Relaxed structures: MnCoNi6

In MnCoNi6, every Co atom was replaced by Fe or Pt. Each began in the structure of MnCoNi6, and the atoms and the lattice relaxed within its symmetry.

MnPtNi6 (Pmm2), held on the lattice of MnCoNi6, spin-polarized, relaxed in PBEsol (VASP):
{"group": "Pmm2", "cell": {"a": 4.009, "b": 4.935, "c": 4.288}, "sites": [["Mn", "1b", 0, 0.5, 0.8364], ["Ni", "1a", 0, 0, 0.8234], ["Ni", "1d", 0.5, 0.5, 0.1727], ["Ni", "2g", 0, 0.2554, 0.3397], ["Ni", "2h", 0.5, 0.2539, 0.663], ["Pt", "1c", 0.5, 0, 0.1622]]}
